Co4P4TeSe3 (Pc)

Co4P4TeSe3 was modelled from CoPSe (Pbca) by replacing 25% of the Se by Te in an ordered pattern.

Structure relaxed by HSE06 in our DFT code. Also run on that structure: G0W0@PBEsol (VASP).

Computing times, on virtual CPUs of a shared AMD EPYC server
Method | k-points | One run
HSE06 (our DFT code) | 3×3×2 | 2 min on 2 CPUs
r2SCAN (our DFT code) | 4×4×2 | 75 s on 2 CPUs
HSEsol (our DFT code) | 3×3×2 | 2.6 min on 2 CPUs
G0W0@PBEsol (VASP) | 3×3×1 | not given
evGW@r2SCAN (VASP) | 2×2×1 | not given
One run is the wall time to compute the 24-atom cell from scratch, at fixed geometry with those k-points, plus any analysis of its bands, orbitals and charges, which differs between methods. Semilocal runs correct the energies, forces and stresses of HSE06 (our DFT code) and HSEsol (our DFT code) for a coarse k-mesh, and a single run's time leaves them out.

The G0W0@PBEsol k-mesh misses a band edge, which was reached by a step of 0.09 eV along the r2SCAN bands. The properties listed below are for a state with no moment on Co. Spin-orbit coupling is left out of the properties listed below, though the crystal holds Te. The formation energy's elemental references include orthorhombic P. The HSE06 k-mesh is coarse, which can put its gap about 0.05 eV off.

data_Co4P4TeSe3
_symmetry_space_group_name_H-M 'Pc'
_symmetry_Int_Tables_number 7
_cell_length_a 5.627
_cell_length_b 5.714
_cell_length_c 11.293
_cell_angle_alpha 90
_cell_angle_beta 90.33
_cell_angle_gamma 90
loop_
_atom_site_label
_atom_site_fract_x
_atom_site_fract_y
_atom_site_fract_z
P1 0.8765 0.0685 0.5645
P2 0.1341 0.426 0.4382
P3 0.624 0.4315 0.065
P4 0.3746 0.068 0.9347
Co1 0.989 0.5707 0.1178
Co2 0.015 0.0778 0.3804
Co3 0.5118 0.0716 0.1201
Co4 0.4811 0.5703 0.3813
Te1 0.8802 0.6844 0.3224
Se1 0.1171 0.18 0.1749
Se2 0.6156 0.182 0.3256
Se3 0.381 0.6777 0.1751

Method | Band gap (eV) | Formation energy (eV/atom) | Volume per atom (Å³) | Bulk modulus (GPa)
HSE06 | 1.31 | −0.435 | 15.13 | 131
G0W0@PBEsol | 1.05 | n/a | n/a | n/a

In HSE06 the gap is indirect. evGW@r2SCAN tends to overestimate gaps. The self-consistent evGW@r2SCAN in the program VASP gives a band gap of 1.40 eV. SOGGA typically makes a semiconductor's gap 1.2 eV too narrow. SOGGA in the program VASP disagrees on the band gap, giving 0.40 eV. PBEsol in our DFT code disagrees on the band gap, giving 0.43 eV.

At 0 K, PBEsol in our DFT code finds no imaginary vibration at the zone centre. Its HSE06 energy of mixing from CoPSe and CoPTe in the Pbca structure is +21 meV/atom.